Monoclinic PdPt2Zn2O8 from first principles

This crystal was built from Pd3Zn2O8 (C2/m) by replacing 66.7% of the Pd by Pt in an ordered pattern.

The geometry is from r2SCAN (VASP, 520 eV cutoff) under symmetry constraints. Single-point runs followed with the hybrid HSE06 (VASP). Values from PBEsol (Quantum ESPRESSO) follow a separate relaxation.

Computing times, on virtual CPUs of a shared Intel Xeon server
Method | k-points | One run
r2SCAN (VASP) | 5×5×5 | not given
r2SCAN (GPAW) | 5×5×5 | 36 min on 8 CPUs
PBEsol (Quantum ESPRESSO) | 5×5×5 | not given
HSE06 (VASP) | 3×3×3 | not given
One run is the wall time to compute the 13-atom cell from scratch, at fixed geometry with those k-points, plus any analysis of its bands, orbitals and charges, which differs between methods.

Spin-orbit coupling is left out of the properties listed below, though the crystal holds Pt.

data_PdPt2Zn2O8
_symmetry_space_group_name_H-M 'C2'
_symmetry_Int_Tables_number 5
_cell_length_a 9.632
_cell_length_b 5.982
_cell_length_c 5.305
_cell_angle_alpha 90
_cell_angle_beta 101.09
_cell_angle_gamma 90
loop_
_atom_site_label
_atom_site_fract_x
_atom_site_fract_y
_atom_site_fract_z
O1 0.1055 0.9984 0.3661
O2 0.1081 0.5017 0.3815
O3 0.1222 0.2275 0.8584
O4 0.3766 0.2725 0.1426
Zn1 0.1955 0.5011 0.0804
Pt1 0 0.9979 0
Pt2 0 0.2513 0.5
Pd1 0 0.7485 0.5

Band gap (eV): r2SCAN gives 1.18, HSE06 gives 2.42, PBEsol gives 0.90
Formation energy (eV/atom): r2SCAN gives −0.913, PBEsol gives −0.806
Volume per atom (Å³): r2SCAN gives 11.54, PBEsol gives 11.42
Harmonic-mean electron mass (m_e): r2SCAN gives 1.261, PBEsol gives 1.399
Harmonic-mean hole mass (m_e): r2SCAN gives 2.07, PBEsol gives 2.03

In r2SCAN the gap is indirect; the valence edge is mainly O p and Pt d; the conduction edge is mainly Pd d and O p.

At 0 K, the machine-learned potential MACE-MPA-0 finds no imaginary vibration in a supercell of 26 atoms.